Crystal record: Gd2Ni12P7 (P-6)

The starting structure is that of Ce2Co12P7 (P-6), with Ce replaced by Gd, and Co replaced by Ni.

VASP relaxed the atoms and the lattice in PBE+U, with PBE PAW potentials (P, Ni_pv, Gd), a 520 eV cutoff, Gaussian smearing of 0.1 eV, U = 6 eV on Gd f and 4×4×7 k-points along the computed cell's own vectors. The spins are collinear and spin–orbit coupling is left out, so no moment has an orbital part. An atom's moment is the part within a sphere round it, so the atoms' moments needn't add up to the cell's. In a test, a search of spin orders like the one below ended with antiparallel spins for three in four known antiferromagnets, and with parallel ones for seven in eight ferromagnets.

Computing times, on virtual CPUs of a shared Intel Xeon server
Method | k-points | Work | Runs | Total CPU time
PBE+U (VASP) | 4×4×7 | 1 cell of 21 atoms, relaxed | 6 | 23 h
A total includes any relaxation, mostly from another method's geometry, and further runs for band edges, spin states, other properties or references, whose cells and meshes can differ.

The PBE+U formation energy is against the pure elements, each relaxed by the same method, and has no fitted corrections. In a test on known compounds, such values lay typically 0.05 eV per atom from measured enthalpies, and over 0.18 in one case of ten. It doesn't show whether the crystal is stable against other compounds.

The crystal is hexagonal, P-6 (No. 174), with a = 9.049 Å, c = 3.704 Å. These and the sites are of the conventional cell, and the computed one has 21 atoms.

Element | Site | Position | Spin moment in PBE+U (μB)
P | 3j | 0.2225, 0.2610, 0 | −0.01
P | 3k | 0.4410, 0.0693, 1/2 | 0.01
P | 1c | 1/3, 2/3, 0 | 0.00
Ni | 3j | 0.2732, 0.0395, 0 | 0.00
Ni | 3j | 0.0596, 0.5439, 0 | 0.00
Ni | 3k | 0.3819, 0.2860, 1/2 | 0.00
Ni | 3k | 0.2141, 0.4538, 1/2 | 0.00
Gd | 1e | 2/3, 1/3, 0 | −6.90
Gd | 1b | 0, 0, 1/2 | 6.89

Property | Method and value
Net spin moment of the 21-atom cell | PBE+U gives 0.02 μB
Formation energy | PBE+U gives −0.763 eV/atom
Volume | PBE+U gives 12.51 Å³ per atom

In PBE+U the state given has antiparallel spins that cancel, and no gap or one of under 0.1 eV. Its spins started with sizes of 7 μB on Gd. The crystal was first relaxed from a start with the spin of Gd opposed to those of the 3d metals, and two other patterns of signs were then tried at that geometry. The lower lay 3 meV per atom of Gd below the first state, so it was relaxed in its turn and is the one given. The first had parallel spins, with a net moment of 14.19 μB for this cell. So small a difference leaves the true order open. The relaxation kept the symmetry of the atoms and their starting spins. Any distortions of under 0.02 Å were then averaged out.